Monoclinic TaNbW2C4 from first principles

The starting structure is that of TaC (Fm-3m), with 1/2 of the Ta replaced by W and 1/4 of the Ta replaced by Nb in one ordered arrangement.

VASP relaxed the cell in r2SCAN, with PBE PAW potentials (C, Nb_sv, Ta_pv, W_sv), a 520 eV cutoff, Gaussian smearing of 0.1 eV. A copy was also relaxed with the machine-learned potential PET-OMat-S.

Computing times, on virtual CPUs of a shared server
Method | k-points | One run
r2SCAN (VASP) | 8×13×8 | not given
r2SCAN (GPAW) | 8×13×8 | 6.9 min on 8 CPUs
PET-OMat-S | n/a | under 1 s on 1 CPU
One run is the wall time to compute the 8-atom cell from scratch, at fixed geometry with those k-points, plus any analysis of its bands, orbitals and charges, which differs between methods.

A machine-learned potential finds that this structure, once disturbed, distorts and gains at least 15 meV per atom. The density of states is a broadened average over interpolated bands, and can be 20% or more from the value at the Fermi level itself. The formation energy's elemental references include diamond-cubic C.

data_TaNbW2C4
_symmetry_space_group_name_H-M 'P2/m'
_symmetry_Int_Tables_number 10
_cell_length_a 5.404
_cell_length_b 3.128
_cell_length_c 5.414
_cell_angle_alpha 90
_cell_angle_beta 109.5
_cell_angle_gamma 90
loop_
_atom_site_label
_atom_site_fract_x
_atom_site_fract_y
_atom_site_fract_z
C1 0.2457 0 0.7502
C2 0.244 0.5 0.2464
Nb1 0.5 0 0.5
Ta1 0.5 0.5 0
W1 0 0 0
W2 0 0.5 0.5

Property | r2SCAN | PET-OMat-S
Formation energy (eV/atom) | −0.243 | −0.166
Volume per atom (Å³) | 10.79 | 10.90
Bulk modulus (GPa) | n/a | 327
Density of states at E_F (states/eV per atom) | 0.39 | n/a

It has no band gap in r2SCAN, and the states at the Fermi level are mainly W d and Nb d.

At 0 K, PET-OMat-S finds it unstable, with imaginary vibration at the zone centre (down to 145i cm⁻¹).